Sr2MoO5 (I4mm)

Sr2MoO5 was built from Ba2MoO5 (I4mm) by replacing Ba by Sr.

How was it computed?
HSE06: hybrid DFT (VASP), gave the structure
G0W0@HSE06: many-body GW (VASP), at the HSE06 geometry
r2SCAN: meta-GGA DFT (VASP), relaxed for itself
MACE-MPA-0+D3(BJ): machine-learned potential, relaxed for itself

Computing times, on virtual CPUs of a shared AMD EPYC server
Method | k-points | One run
HSE06 (VASP) | 3×3×3 | not given
r2SCAN (VASP) | 6×6×6 | not given
MN15-L (VASP) | 6×6×6 | not given
TPSS (Quantum ESPRESSO) | 6×6×6 | 7.4 min on 6 CPUs
DD-r2SCANH (VASP) | 3×3×3 | not given
G0W0@HSE06 (VASP) | 2×2×2 | not given
G0W0+BSE (VASP) | 5×5×5 | not given
MACE-MPA-0+D3(BJ) | n/a | under 1 s on 1 CPU
One run is the wall time to compute the 8-atom cell from scratch, at fixed geometry with those k-points, plus any analysis of its bands, orbitals and charges, which differs between methods. One run of DD-r2SCANH (VASP) leaves out the run for its permittivity. Semilocal runs correct the energies, forces and stresses of HSE06 (VASP) for a coarse k-mesh, and a single run's time leaves them out. The time of a method with +BSE in its name includes its semilocal bands and screening, but not the run whose gap it borrows.

A machine-learned potential finds that this structure, once disturbed, distorts and gains at least 97 meV per atom. The G0W0@HSE06 gap is rough, as its basis and k-mesh aren't fully converged. The HSE06 k-mesh is coarse, which can put its gap about 0.05 eV off.

Where are the atoms?
The crystal is tetragonal (I4mm). Its primitive cell in POSCAR format:
Sr2MoO5
1.0
-2.9873 2.9873 3.8615
2.9873 -2.9873 3.8615
2.9873 2.9873 -3.8615
O Mo Sr
5 1 2
Direct
0.5334 0.5334 0
0.0357 0.6098 0
0.0357 0.0357 0.4259
0.6098 0.0357 0
0.6098 0.6098 0.5741
0.758 0.758 0
0.4841 0.9841 0.5
0.9841 0.4841 0.5

Sr has 4 O at 2.47 Å; Mo has 5 O at 1.73 to 1.87 Å.

What does the calculation predict?
Band gap (eV): HSE06 gives 4.80, G0W0@HSE06 gives 5.49, r2SCAN gives 3.35
Formation energy (eV/atom): HSE06 gives −2.520, r2SCAN gives −2.713
Volume per atom (Å³): HSE06 gives 17.23, r2SCAN gives 16.32, MACE-MPA-0+D3(BJ) gives 16.62
Harmonic-mean electron mass (m_e): HSE06 gives 6.060, r2SCAN gives 3.352
Harmonic-mean hole mass (m_e): r2SCAN gives 3.84

In HSE06 the gap is indirect. Excitons were added by the Bethe-Salpeter equation (G0W0+BSE, in VASP), on r2SCAN bands moved rigidly to the gap of G0W0@HSE06. In tests, such excitons' binding energies lay 10 to 90% above those of published calculations. The ions are held still. In a polar crystal their screening weakens the real binding, at times severalfold if it is well under 1 eV. The equation's k-mesh and limited bands can put its refractive index 5% off, or 10% near the absorption edge. Too narrow a borrowed gap puts the excitons too low by as much, and an index too high. In G0W0+BSE, the lowest direct exciton's binding energy is 2.14 eV, the lowest bright exciton's energy is 3.43 eV and the mean refractive index at 589 nm is 1.86. The binding energy counts from the smallest direct gap, and that exciton is bright.

What is known of its stability?
At 0 K, MACE-MPA-0+D3(BJ) finds it unstable, with imaginary vibration at the zone centre (down to 38i cm⁻¹).